Relaxed structures: BaSr3O4

In BaSr3O4, one O atom in 16 (next to 6 Sr) was replaced by P, S or As. All runs used one cell of 32 atoms, in which the atoms and the lattice relaxed.

BaSr3O4 (Pm-3m), relaxed in BEEF-vdW (VASP):
{"group": "Pm-3m", "cell": {"a": 5.337}, "sites": [["Ba", "1a", 0, 0, 0], ["O", "1b", 0.5, 0.5, 0.5], ["O", "3d", 0, 0, 0.5], ["Sr", "3c", 0, 0.5, 0.5]]}

BaSr3O4 (Pm-3m), relaxed in r2SCAN+D4 (our DFT code):
{"group": "Pm-3m", "cell": {"a": 5.26}, "sites": [["Ba", "1a", 0, 0, 0], ["O", "1b", 0.5, 0.5, 0.5], ["O", "3d", 0, 0, 0.5], ["Sr", "3c", 0, 0.5, 0.5]]}

P substituting for O (next to 6 Sr) in BaSr3O4 (Pm-3m), 1 in 16, spin-polarized, relaxed in r2SCAN (our DFT code):
{"group": "Im-3m", "cell": {"a": 10.688}, "sites": [["Ba", "8c", 0.25, 0.25, 0.25], ["O", "6b", 0, 0, 0.5], ["O", "24h", 0, 0.2558, 0.2558], ["P", "2a", 0, 0, 0], ["Sr", "12d", 0, 0.25, 0.5], ["Sr", "12e", 0, 0, 0.2689]]}

P substituting for O (next to 6 Sr) in BaSr3O4 (Pm-3m), 1 in 16, spin-polarized, relaxed in PBEsol (our DFT code):
{"group": "Im-3m", "cell": {"a": 10.597}, "sites": [["Ba", "8c", 0.25, 0.25, 0.25], ["O", "6b", 0, 0, 0.5], ["O", "24h", 0, 0.2557, 0.2557], ["P", "2a", 0, 0, 0], ["Sr", "12d", 0, 0.25, 0.5], ["Sr", "12e", 0, 0, 0.2685]]}

P substituting for O (next to 6 Sr) in BaSr3O4 (Pm-3m), 1 in 16, spin-polarized, relaxed in BEEF-vdW (VASP):
{"group": "Im-3m", "cell": {"a": 10.817}, "sites": [["Ba", "8c", 0.25, 0.25, 0.25], ["O", "6b", 0, 0, 0.5], ["O", "24h", 0, 0.2555, 0.2555], ["P", "2a", 0, 0, 0], ["Sr", "12d", 0, 0.25, 0.5], ["Sr", "12e", 0, 0, 0.2677]]}

P substituting for O (next to 6 Sr) in BaSr3O4 (Pm-3m), 1 in 16, spin-polarized, relaxed in r2SCAN+D4 (our DFT code):
{"group": "Im-3m", "cell": {"a": 10.663}, "sites": [["Ba", "8c", 0.25, 0.25, 0.25], ["O", "6b", 0, 0, 0.5], ["O", "24h", 0, 0.2557, 0.2557], ["P", "2a", 0, 0, 0], ["Sr", "12d", 0, 0.25, 0.5], ["Sr", "12e", 0, 0, 0.2689]]}

S substituting for O (next to 6 Sr) in BaSr3O4 (Pm-3m), 1 in 16, relaxed in r2SCAN (our DFT code):
{"group": "Im-3m", "cell": {"a": 10.662}, "sites": [["Ba", "8c", 0.25, 0.25, 0.25], ["O", "6b", 0, 0, 0.5], ["O", "24h", 0, 0.2543, 0.2543], ["S", "2a", 0, 0, 0], ["Sr", "12d", 0, 0.25, 0.5], ["Sr", "12e", 0, 0, 0.2663]]}

S substituting for O (next to 6 Sr) in BaSr3O4 (Pm-3m), 1 in 16, relaxed in PBEsol (our DFT code):
{"group": "Im-3m", "cell": {"a": 10.573}, "sites": [["Ba", "8c", 0.25, 0.25, 0.25], ["O", "6b", 0, 0, 0.5], ["O", "24h", 0, 0.2542, 0.2542], ["S", "2a", 0, 0, 0], ["Sr", "12d", 0, 0.25, 0.5], ["Sr", "12e", 0, 0, 0.266]]}

S substituting for O (next to 6 Sr) in BaSr3O4 (Pm-3m), 1 in 16, relaxed in BEEF-vdW (VASP):
{"group": "Im-3m", "cell": {"a": 10.79}, "sites": [["Ba", "8c", 0.25, 0.25, 0.25], ["O", "6b", 0, 0, 0.5], ["O", "24h", 0, 0.2541, 0.2541], ["S", "2a", 0, 0, 0], ["Sr", "12d", 0, 0.25, 0.5], ["Sr", "12e", 0, 0, 0.2654]]}

S substituting for O (next to 6 Sr) in BaSr3O4 (Pm-3m), 1 in 16, relaxed in r2SCAN+D4 (our DFT code):
{"group": "Im-3m", "cell": {"a": 10.637}, "sites": [["Ba", "8c", 0.25, 0.25, 0.25], ["O", "6b", 0, 0, 0.5], ["O", "24h", 0, 0.2543, 0.2543], ["S", "2a", 0, 0, 0], ["Sr", "12d", 0, 0.25, 0.5], ["Sr", "12e", 0, 0, 0.2663]]}

As substituting for O (next to 6 Sr) in BaSr3O4 (Pm-3m), 1 in 16, spin-polarized, relaxed in r2SCAN (our DFT code):
{"group": "Im-3m", "cell": {"a": 10.711}, "sites": [["As", "2a", 0, 0, 0], ["Ba", "8c", 0.25, 0.25, 0.25], ["O", "6b", 0, 0, 0.5], ["O", "24h", 0, 0.2566, 0.2566], ["Sr", "12d", 0, 0.25, 0.5], ["Sr", "12e", 0, 0, 0.2713]]}

As substituting for O (next to 6 Sr) in BaSr3O4 (Pm-3m), 1 in 16, spin-polarized, relaxed in PBEsol (our DFT code):
{"group": "Im-3m", "cell": {"a": 10.621}, "sites": [["As", "2a", 0, 0, 0], ["Ba", "8c", 0.25, 0.25, 0.25], ["O", "6b", 0, 0, 0.5], ["O", "24h", 0, 0.2565, 0.2565], ["Sr", "12d", 0, 0.25, 0.5], ["Sr", "12e", 0, 0, 0.271]]}

As substituting for O (next to 6 Sr) in BaSr3O4 (Pm-3m), 1 in 16, spin-polarized, relaxed in BEEF-vdW (VASP):
{"group": "Im-3m", "cell": {"a": 10.844}, "sites": [["As", "2a", 0, 0, 0], ["Ba", "8c", 0.25, 0.25, 0.25], ["O", "6b", 0, 0, 0.5], ["O", "24h", 0, 0.2563, 0.2563], ["Sr", "12d", 0, 0.25, 0.5], ["Sr", "12e", 0, 0, 0.2706]]}

As substituting for O (next to 6 Sr) in BaSr3O4 (Pm-3m), 1 in 16, spin-polarized, relaxed in r2SCAN+D4 (our DFT code):
{"group": "Im-3m", "cell": {"a": 10.686}, "sites": [["As", "2a", 0, 0, 0], ["Ba", "8c", 0.25, 0.25, 0.25], ["O", "6b", 0, 0, 0.5], ["O", "24h", 0, 0.2565, 0.2565], ["Sr", "12d", 0, 0.25, 0.5], ["Sr", "12e", 0, 0, 0.2713]]}
